Trigonal LiAgC2N2 from first principles

LiAgC2N2 was modelled from NaAgC2N2 (C2/c) by replacing Na by Li.

Method
r2SCAN: meta-GGA DFT (VASP), gave the structure
HSE06: hybrid DFT (Quantum ESPRESSO), at the r2SCAN geometry
PBEsol: plane-wave DFT (VASP), relaxed for itself

Computing times, on virtual CPUs of a shared Intel Xeon server
Method | k-points | One run
r2SCAN (VASP) | 8×8×8 | not given
PBEsol (VASP) | 8×8×8 | not given
HSE06 (Quantum ESPRESSO) | 4×4×4 | 14 min on 16 CPUs
RS-DDH (VASP) | 4×4×4 | not given
One run is the wall time to compute the 6-atom cell from scratch, at fixed geometry with those k-points, plus any analysis of its bands, orbitals and charges, which differs between methods. One run of RS-DDH (VASP) leaves out the run for its permittivity.

The HSE06 k-mesh misses a band edge, which was reached by a step of 0.47 eV along the r2SCAN bands. The formation energy's elemental references include diamond-cubic C. Optical values are for the mean permittivity over polarisations, from direct transitions, broadened by 0.1 eV or more, and lack excitons, local fields and phonons. They have a k-mesh of their own (14×14×14), which can leave them a few per cent off. For HSE06 they come from the transitions of r2SCAN, all moved by the difference between the direct gaps, which can jump by a few tenths of an eV where that gap changes its k-point or its bands. The onset of absorption is not the band gap. In tests on known crystals, it was typically 23% too low in PBEsol and 8% too low in r2SCAN, but 9% too high with the hybrid HSE06.

Structure
data_LiAgC2N2
_symmetry_space_group_name_H-M 'R-3m'
_symmetry_Int_Tables_number 166
_cell_length_a 3.338
_cell_length_b 3.338
_cell_length_c 26.384
_cell_angle_alpha 90
_cell_angle_beta 90
_cell_angle_gamma 120
loop_
_atom_site_label
_atom_site_fract_x
_atom_site_fract_y
_atom_site_fract_z
C1 0 0 0.0771
N1 0 0 0.1213
Li1 0 0 0.5
Ag1 0 0 0

Properties
Property | Method and value
Band gap (eV) | r2SCAN gives 2.21, HSE06 gives 2.99, PBEsol gives 1.67
Formation energy (eV/atom) | r2SCAN gives −0.076, PBEsol gives 0.066
Volume per atom (Å³) | r2SCAN gives 14.14, PBEsol gives 13.83
Onset of strong absorption (10 per μm), in eV | r2SCAN gives 2.41, HSE06 gives 3.16, PBEsol gives 1.88

In r2SCAN the gap is indirect; the valence edge is mainly Ag d and Ag s; the conduction edge is mainly Ag p and N p. The hybrid RS-DDH in the program VASP disagrees on the band gap, giving 3.80 eV. LDA in the program Quantum ESPRESSO disagrees on the volume per atom, giving 12.79 Å³.

Stability
At 0 K, PBEsol finds no imaginary vibration at the zone centre, though the machine-learned potential PET-MAD-S 1.6 finds almost no stiffness against one strain.